Computed properties of InGa4Sb5 (Imm2)

InGa4Sb5 was built from InGa4P5 (Imm2; itself made from GaP by substitution) by replacing P by Sb.

We optimised the atoms and lattice with plane-wave PBE in VASP, keeping the symmetry. For comparison we relaxed it with the machine-learned potential SevenNet-l3i5.

Computing times, on virtual CPUs of a shared server
Method | k-points | One run
PBE (VASP) | 6×6×6 | 2.9 min on 4 CPUs
r2SCAN (VASP) | 6×6×6 | 9.2 min on 4 CPUs
SevenNet-l3i5 | n/a | under 1 s on 1 CPU
One run is the wall time to compute the 10-atom cell from scratch, at fixed geometry with those k-points, plus any analysis of its bands, orbitals and charges, which differs between methods.

The crystal is orthorhombic (Imm2). Its primitive cell in JSON:
{"lattice_angstrom": [[-4.4575, 0.0, 0.0], [0.0, -6.295, 0.0], [-2.2287, 3.1475, 11.1413]], "species": ["Sb", "Sb", "Sb", "Sb", "Sb", "Ga", "Ga", "Ga", "Ga", "In"], "fractional": [[0.8944, 0.3623, 0.2113], [0.5, 0.7237, 0.0], [0.1056, 0.1511, 0.7887], [0.7, 0.5561, 0.6001], [0.3, 0.956, 0.3999], [0.6029, 0.3964, 0.7942], [0.2025, 0.7987, 0.5949], [0.7975, 0.2038, 0.4051], [0.3971, 0.6022, 0.2058], [0.0, 0.9998, 0.0]]}

In has 4 Sb at 2.83 to 2.86 Å; Ga has 4 Sb at 2.69 to 2.71 Å.

Method | Formation energy (eV/atom) | Volume per atom (Å³) | Bulk modulus (GPa)
PBE | −0.147 | 31.26 | n/a
SevenNet-l3i5 | −0.125 | 30.94 | 27

It has no band gap in PBE.

At 0 K, SevenNet-l3i5 finds no imaginary vibration in a supercell of 80 atoms.